Computed properties of Mg2HgSn (Fm-3m)

Mg2HgSn was derived from Mg2HgGe (Fm-3m) by replacing Ge by Sn.

Method
The geometry is from r2SCAN (VASP, 500 eV cutoff) under symmetry constraints. Values from PBEsol (VASP), the machine-learned potential PET-MAD-S 1.6 and the hybrid B1WC (VASP) follow a separate relaxation.

Computing times, on virtual CPUs of a shared Intel Xeon server
Method | k-points | One run
r2SCAN (VASP) | 7×7×7 | not given
r2SCAN (GPAW) | 7×7×7 | 92 s on 2 CPUs
PBEsol (VASP) | 7×7×7 | not given
r2SCAN+D3(BJ) (GPAW) | 7×7×7 | 6 min on 2 CPUs
B1WC (VASP) | 3×3×3 | not given
HSE06 (VASP) | 3×3×3 | not given
PET-MAD-S 1.6 | n/a | under 1 s on 1 CPU
One run is the wall time to compute the 4-atom cell from scratch, at fixed geometry with those k-points, plus any analysis of its bands, orbitals and charges, which differs between methods. Semilocal runs correct the energies, forces and stresses of B1WC (VASP) and HSE06 (VASP) for a coarse k-mesh, and a single run's time leaves them out.

B1WC is a global hybrid on the Wu-Cohen GGA, made for ferroelectric oxides.

Structure
data_Mg2HgSn
_symmetry_space_group_name_H-M 'Fm-3m'
_symmetry_Int_Tables_number 225
_cell_length_a 7.09
_cell_length_b 7.09
_cell_length_c 7.09
_cell_angle_alpha 90
_cell_angle_beta 90
_cell_angle_gamma 90
loop_
_atom_site_label
_atom_site_fract_x
_atom_site_fract_y
_atom_site_fract_z
Mg1 0.25 0.25 0.25
Sn1 0 0 0.5
Hg1 0 0 0

Stability
At 0 K, r2SCAN finds no imaginary vibration at the zone centre, though local-orbital BLYP in the program SIESTA finds it unstable against strain.

Properties
Property | r2SCAN | PBEsol | PET-MAD-S 1.6 | B1WC
Formation energy (eV/atom) | −0.152 | −0.235 | −0.146 | n/a
Volume per atom (Å³) | 22.27 | 21.97 | 22.04 | 21.71
Bulk modulus (GPa) | n/a | 50 | 50 | n/a
Shear modulus (GPa) | n/a | 20 | 2 | n/a
Debye temperature from elasticity (K) | n/a | 202 | 65 | n/a
Highest TO phonon at Γ (cm⁻¹) | 163 | 171 | 174 | n/a

It has no band gap in r2SCAN. It has none in HSE06 either. VdW-DF2 in the program VASP disagrees on the volume per atom, giving 25.22 Å³.